K2CaCo2F8 (R-3m)

The starting structure is that of K2SrBe2F8 (R-3m), with Be replaced by Co, and Sr replaced by Ca.

Method
VASP relaxed the atoms and the lattice in PBE+U, with PBE PAW potentials (F, K_sv, Ca_pv, Co), a 520 eV cutoff, Gaussian smearing of 0.05 eV, U = 3.32 eV on Co d and 4×4×4 k-points along the computed cell's own vectors. r2SCAN was run once at that geometry, with no U, from the same starting spins. The spins are collinear and spin–orbit coupling is left out, so no moment has an orbital part. An atom's moment is the part within a sphere round it, so the atoms' moments needn't add up to the cell's. In a test, such moments on V to Ni lay typically 0.2 to 0.4 μB from measured ordered moments. In a test, a search of spin orders like the one below ended with antiparallel spins for three in four known antiferromagnets, and with parallel ones for seven in eight ferromagnets.

Computing times, on virtual CPUs of a shared Intel Xeon server
Method | k-points | Work | Runs | Total CPU time
PBE+U (VASP) | 4×4×4 | 1 cell of 13 atoms, relaxed | 5 | 3.8 h
r2SCAN (VASP) | 4×4×4 | 1 cell of 13 atoms, fixed geometry | 1 | 40 min
A total includes any relaxation, mostly from another method's geometry, and further runs for band edges, spin states, other properties or references, whose cells and meshes can differ.

A machine-learned potential finds that the relaxed structure, once disturbed, distorts and gains about 51 meV per atom or more. The PBE+U formation energy is against the pure elements, each relaxed by the same method but with no U on Co. It includes the fitted corrections of Wang et al. (2021) that the Materials Project uses: −0.462 eV for each F and −1.638 eV for each Co. In a test on known compounds, such values lay typically 0.05 eV per atom from measured enthalpies, and over 0.18 in one case of ten. It doesn't show whether the crystal is stable against other compounds.

Structure
The crystal is trigonal, R-3m (No. 166, hexagonal axes), with a = 6.153 Å, c = 20.446 Å. These and the sites are of the conventional cell, and the computed one has 13 atoms.

Element | Site | Position | Spin moment in PBE+U (μB) | Spin moment in r2SCAN (μB)
F | 18h | 0.1564, 0.3127, 0.0835 | 0.04 | 0.05
F | 6c | 0, 0, 0.3019 | 0.06 | 0.08
K | 6c | 0, 0, 0.1852 | 0.00 | 0.00
Ca | 3a | 0, 0, 0 | 0.00 | 0.00
Co | 6c | 0, 0, 0.3933 | 2.75 | 2.70

Results
Property | Method and value
Net spin moment of the 13-atom cell | PBE+U gives 6.00 μB, r2SCAN gives 6.00 μB
Formation energy | PBE+U gives −2.900 eV/atom
Volume | PBE+U gives 17.19 Å³ per atom

In PBE+U the state given has parallel spins, and a gap at the computed k-points. Its spins started with sizes of 4 μB on Co. The crystal was first relaxed from a start with parallel spins, and two other patterns of signs were then tried at that geometry. The first state is the one given. The nearest other had antiparallel spins that cancel, and lay within 1 meV per atom of Co of it, above or below. So small a difference leaves the true order open. The relaxation kept the symmetry of the atoms and their starting spins. Any distortions of under 0.02 Å were then averaged out.